Relaxed structures: Ca2Ga2O5

In Ca2Ga2O5, one O atom in 20 (4-fold site) was replaced by C or Ge. All runs used one cell of 36 atoms, in which the atoms and the lattice relaxed.

C substituting for O (4-fold site) in Ca2Ga2O5 (Ima2), 1 in 20, spin-polarized, relaxed in HSE06:
36
Lattice="0 5.6128 5.4497 0 -5.5472 5.3814 7.3055 -2.7736 2.6907" pbc="T T T"
C 3.653 -2.019 1.971
O 2.062 0.426 2.515
Ga 0.03 0.019 2.651
Ga 3.653 -0.349 3.009
O 0.183 -1.358 3.988
O 7.122 -1.358 3.988
O 3.653 -0.604 4.878
O 2.045 2.402 5.048
O 2.073 -3.152 5.135
O 5.232 -3.152 5.135
Ga 0.023 2.814 5.343
Ca 1.618 -5.397 5.39
Ca 5.687 -5.397 5.39
Ca 1.55 0.192 5.432
Ca 5.756 0.192 5.432
Ga 3.653 -2.353 5.579
O 0.239 -1.386 6.692
O 7.067 -1.386 6.692
O 0.23 4.201 6.724
O 3.653 -2.046 7.448
O 5.244 -5.121 7.897
O 2.057 0.452 7.867
O 5.248 0.452 7.867
Ga 7.276 -5.529 8.032
Ca 1.57 -2.886 8.087
Ca 5.735 -2.886 8.087
Ca 1.465 2.649 8.191
Ca 5.841 2.649 8.191
Ga 3.653 -0.338 8.253
O 0.192 -1.298 9.403
O 7.113 -1.298 9.403
O 3.653 -0.662 10.111
O 5.26 -3.145 10.43
Ga 7.283 -2.733 10.725
Ga 3.653 -2.405 10.886
O 7.076 -1.346 12.106

C substituting for O (4-fold site) in Ca2Ga2O5 (Ima2), 1 in 20, spin-polarized, relaxed in PBEsol:
36
Lattice="0 5.6096 5.4409 0 -5.5461 5.3749 7.2611 -2.7731 2.6875" pbc="T T T"
C 3.631 -2.02 1.972
O 2.048 0.437 2.485
Ga 0.017 0.016 2.651
Ga 3.631 -0.36 3.002
O 0.201 -1.352 3.993
O 7.06 -1.352 3.993
O 3.631 -0.592 4.883
O 2.032 2.383 5.026
O 2.056 -3.172 5.115
O 5.205 -3.172 5.115
Ga 0.018 2.813 5.34
Ca 1.612 -5.405 5.398
Ca 5.649 -5.405 5.398
Ca 1.538 0.192 5.428
Ca 5.723 0.192 5.428
Ga 3.631 -2.355 5.568
O 0.25 -1.392 6.693
O 7.011 -1.392 6.693
O 0.234 4.195 6.722
O 3.631 -2.06 7.446
O 2.042 0.47 7.826
O 5.219 0.47 7.826
O 5.213 -5.109 7.86
Ga 7.244 -5.53 8.026
Ca 1.562 -2.886 8.084
Ca 5.699 -2.886 8.084
Ga 3.631 -0.335 8.233
Ca 1.461 2.651 8.18
Ca 5.8 2.651 8.18
O 0.215 -1.292 9.4
O 7.046 -1.292 9.4
O 3.631 -0.651 10.098
O 5.229 -3.164 10.401
Ga 7.243 -2.733 10.715
Ga 3.631 -2.403 10.884
O 7.027 -1.351 12.097

C substituting for O (4-fold site) in Ca2Ga2O5 (Ima2), 1 in 20, spin-polarized, relaxed in r2SCAN:
36
Lattice="0 5.6059 5.4385 0 -5.5425 5.3725 7.3053 -2.7713 2.6863" pbc="T T T"
C 3.653 -2.019 1.973
O 2.06 0.423 2.513
Ga 0.025 0.017 2.644
Ga 3.653 -0.356 3.005
O 0.184 -1.356 3.982
O 7.121 -1.356 3.982
O 3.653 -0.599 4.878
O 2.043 2.4 5.041
O 2.07 -3.149 5.129
O 5.235 -3.149 5.129
Ga 0.021 2.811 5.332
Ca 1.618 -5.4 5.376
Ca 5.687 -5.4 5.376
Ca 1.548 0.187 5.412
Ca 5.758 0.187 5.412
Ga 3.653 -2.353 5.571
O 0.238 -1.386 6.681
O 7.068 -1.386 6.681
O 0.228 4.195 6.713
O 3.653 -2.051 7.441
O 5.245 -5.12 7.885
O 2.054 0.449 7.852
O 5.251 0.449 7.852
Ga 7.28 -5.525 8.017
Ca 1.571 -2.88 8.07
Ca 5.734 -2.88 8.07
Ga 3.653 -0.338 8.236
Ca 1.469 2.651 8.166
Ca 5.837 2.651 8.166
O 0.196 -1.297 9.387
O 7.11 -1.297 9.387
O 3.653 -0.661 10.095
O 5.262 -3.142 10.414
Ga 7.285 -2.732 10.705
Ga 3.653 -2.405 10.877
O 7.078 -1.347 12.085

C substituting for O (4-fold site) in Ca2Ga2O5 (Ima2), 1 in 20, spin-polarized, relaxed in r2SCAN+rVV10:
36
Lattice="0 5.589 5.418 0 -5.5276 5.3542 7.2859 -2.7638 2.6771" pbc="T T T"
C 3.643 -2.018 1.974
O 2.054 0.423 2.5
Ga 0.022 0.017 2.633
Ga 3.643 -0.352 2.997
O 0.187 -1.351 3.969
O 7.099 -1.351 3.969
O 3.643 -0.592 4.869
O 2.036 2.39 5.022
O 2.062 -3.142 5.109
O 5.223 -3.142 5.109
Ga 0.019 2.802 5.312
Ca 1.614 -5.389 5.358
Ca 5.672 -5.389 5.358
Ca 1.541 0.183 5.39
Ca 5.745 0.183 5.39
Ga 3.643 -2.348 5.552
O 0.24 -1.384 6.658
O 7.046 -1.384 6.658
O 0.229 4.182 6.688
O 3.643 -2.052 7.42
O 2.047 0.449 7.821
O 5.239 0.449 7.821
O 5.232 -5.105 7.854
Ga 7.264 -5.511 7.988
Ca 1.567 -2.871 8.04
Ca 5.719 -2.871 8.04
Ca 1.465 2.645 8.132
Ca 5.82 2.645 8.132
Ga 3.643 -0.337 8.207
O 0.201 -1.295 9.354
O 7.085 -1.295 9.354
O 3.643 -0.659 10.063
O 5.25 -3.138 10.377
Ga 7.267 -2.726 10.667
Ga 3.643 -2.404 10.84
O 7.056 -1.346 12.042

Ge substituting for O (4-fold site) in Ca2Ga2O5 (Ima2), 1 in 20, spin-polarized, relaxed in HSE06:
36
Lattice="0 5.5398 5.45 0 -5.4862 5.3949 7.6541 -2.7431 2.6975" pbc="T T T"
O 2.209 0.462 2.509
Ga 0.295 0.043 2.694
Ga 3.827 -0.23 3.113
O 0.12 -1.343 4.013
O 7.534 -1.343 4.013
O 2.148 2.371 4.852
O 3.827 -0.474 4.985
O 2.205 -3.082 5.197
O 5.449 -3.082 5.197
Ca 1.776 -5.306 5.325
Ca 5.878 -5.306 5.325
Ga 0.261 2.751 5.315
Ga 3.827 -2.318 5.528
Ca 1.644 0.127 5.588
Ca 6.01 0.127 5.588
O 0.182 -1.366 6.698
O 7.473 -1.366 6.698
O 0.367 4.142 6.741
O 3.827 -1.999 7.425
Ge 3.827 3.138 7.603
O 5.446 -5.024 7.904
Ca 1.655 -2.753 7.926
Ca 5.999 -2.753 7.926
O 2.154 0.388 7.951
O 5.5 0.388 7.951
Ga 7.359 -5.443 8.089
Ga 3.827 -0.285 8.238
Ca 1.297 2.529 8.354
Ca 6.357 2.529 8.354
O 0.109 -1.286 9.412
O 7.546 -1.286 9.412
O 3.827 -0.654 10.104
O 5.506 -3.115 10.247
Ga 7.393 -2.736 10.71
Ga 3.827 -2.457 10.672
O 7.287 -1.344 12.136

Ge substituting for O (4-fold site) in Ca2Ga2O5 (Ima2), 1 in 20, spin-polarized, relaxed in PBEsol:
36
Lattice="0 5.5338 5.4413 0 -5.4928 5.3989 7.5751 -2.7464 2.6995" pbc="T T T"
O 2.181 0.46 2.47
Ga 0.244 0.039 2.697
Ga 3.788 -0.26 3.096
O 0.134 -1.333 4.032
O 7.441 -1.333 4.032
O 2.119 2.337 4.839
O 3.788 -0.472 4.987
O 2.153 -3.098 5.193
O 5.422 -3.098 5.193
Ga 0.221 2.748 5.318
Ca 1.768 -5.32 5.362
Ca 5.807 -5.32 5.362
Ga 3.788 -2.323 5.515
Ca 1.621 0.131 5.565
Ca 5.955 0.131 5.565
O 0.212 -1.375 6.708
O 7.363 -1.375 6.708
O 0.356 4.132 6.745
O 3.788 -2.013 7.423
Ge 3.788 3.079 7.617
O 5.394 -5.033 7.869
Ca 1.646 -2.775 7.946
Ca 5.93 -2.775 7.946
O 2.117 0.414 7.916
O 5.459 0.414 7.916
Ga 7.331 -5.454 8.095
Ga 3.788 -0.283 8.221
Ca 1.267 2.537 8.336
Ca 6.308 2.537 8.336
O 0.151 -1.287 9.42
O 7.424 -1.287 9.42
O 3.788 -0.657 10.096
O 5.456 -3.156 10.237
Ga 7.354 -2.745 10.717
Ga 3.788 -2.472 10.688
O 7.219 -1.361 12.144

Ge substituting for O (4-fold site) in Ca2Ga2O5 (Ima2), 1 in 20, spin-polarized, relaxed in r2SCAN:
36
Lattice="0 5.5322 5.4411 0 -5.4817 5.3891 7.6346 -2.7408 2.6945" pbc="T T T"
O 2.199 0.461 2.504
Ga 0.274 0.042 2.685
Ga 3.817 -0.233 3.107
O 0.124 -1.338 4.012
O 7.51 -1.338 4.012
O 2.139 2.365 4.852
O 3.817 -0.466 4.987
O 2.187 -3.073 5.193
O 5.448 -3.073 5.193
Ca 1.767 -5.309 5.314
Ca 5.867 -5.309 5.314
Ga 0.241 2.746 5.309
Ga 3.817 -2.315 5.524
Ca 1.631 0.122 5.553
Ca 6.003 0.122 5.553
O 0.181 -1.367 6.69
O 7.454 -1.367 6.69
O 0.358 4.134 6.734
O 3.817 -2.007 7.421
Ge 3.817 3.135 7.601
O 5.436 -5.021 7.893
Ca 1.653 -2.75 7.925
Ca 5.982 -2.75 7.925
O 2.135 0.377 7.942
O 5.5 0.377 7.942
Ga 7.361 -5.44 8.075
Ga 3.817 -0.287 8.224
Ca 1.298 2.532 8.328
Ca 6.337 2.532 8.328
O 0.12 -1.287 9.401
O 7.515 -1.287 9.401
O 3.817 -0.653 10.092
O 5.495 -3.117 10.241
Ga 7.394 -2.735 10.698
Ga 3.817 -2.459 10.673
O 7.277 -1.347 12.124

Ge substituting for O (4-fold site) in Ca2Ga2O5 (Ima2), 1 in 20, spin-polarized, relaxed in r2SCAN+rVV10:
36
Lattice="0 5.5159 5.4245 0 -5.467 5.3741 7.6017 -2.7335 2.6871" pbc="T T T"
O 2.186 0.459 2.491
Ga 0.257 0.04 2.675
Ga 3.801 -0.227 3.1
O 0.129 -1.332 4.002
O 7.472 -1.332 4.002
O 2.127 2.353 4.838
O 3.801 -0.46 4.979
O 2.167 -3.061 5.18
O 5.435 -3.061 5.18
Ca 1.76 -5.301 5.305
Ca 5.842 -5.301 5.305
Ga 0.224 2.738 5.295
Ga 3.801 -2.309 5.507
Ca 1.618 0.12 5.523
Ca 5.983 0.12 5.523
O 0.184 -1.365 6.671
O 7.418 -1.365 6.671
O 0.354 4.121 6.715
O 3.801 -2.006 7.403
Ge 3.801 3.124 7.585
O 5.415 -5.008 7.865
Ca 1.645 -2.743 7.908
Ca 5.956 -2.743 7.908
O 2.115 0.372 7.921
O 5.487 0.372 7.921
Ga 7.345 -5.427 8.049
Ga 3.801 -0.284 8.198
Ca 1.291 2.528 8.296
Ca 6.31 2.528 8.296
O 0.127 -1.285 9.375
O 7.474 -1.285 9.375
O 3.801 -0.651 10.065
O 5.474 -3.114 10.212
Ga 3.801 -2.459 10.643
Ga 7.377 -2.729 10.669
O 7.247 -1.346 12.09
